Computed properties of ZrTiMo2C4 (C2/m)

The starting structure is that of TiVC2 (R-3m), with V replaced by Mo and half of the Ti replaced by Zr in one ordered arrangement.

Method
We optimised the atoms and lattice with plane-wave PBEsol in GPAW, keeping the symmetry. For comparison we relaxed it with the machine-learned potential SevenNet-l3i5.

Computing times, on virtual CPUs of a shared AMD EPYC server
Method | k-points | One run
PBEsol (GPAW) | 14×14×8 | 3.1 min on 8 CPUs
r2SCAN (VASP) | 14×14×8 | not given
r2SCAN-L (VASP) | 14×14×8 | not given
v2-sregTM (VASP) | 14×14×8 | not given
SevenNet-l3i5 | n/a | under 1 s on 1 CPU
One run is the wall time to compute the 8-atom cell from scratch, at fixed geometry with those k-points, plus any analysis of its bands, orbitals and charges, which differs between methods.

The formation energy's elemental references include diamond-cubic C. The density of states is a broadened average over interpolated bands, and can be 20% or more from the value at the Fermi level itself.

Structure
The crystal is monoclinic (C2/m). Its primitive cell in POSCAR format:
ZrTiMo2C4
1.0
5.1701 -1.5422 0.0088
5.1701 1.5422 0.0088
-0.9248 0 5.337
C Ti Zr Mo
4 1 1 2
Direct
0.1231 0.1231 0.8839
0.8769 0.8769 0.1161
0.6333 0.6333 0.3671
0.3667 0.3667 0.6329
0.5 0.5 0
0 0 0.5
0.7504 0.7504 0.7683
0.2496 0.2496 0.2317

Properties
Property | Method and value
Formation energy (eV/atom) | PBEsol gives −0.500, SevenNet-l3i5 gives −0.451
Volume per atom (Å³) | PBEsol gives 10.64, SevenNet-l3i5 gives 11.01
Bulk modulus (GPa) | SevenNet-l3i5 gives 261
Density of states at E_F (states/eV per atom) | PBEsol gives 0.34

It has no band gap in PBEsol.

Stability
At 0 K, SevenNet-l3i5 finds no imaginary vibration in a supercell of 64 atoms.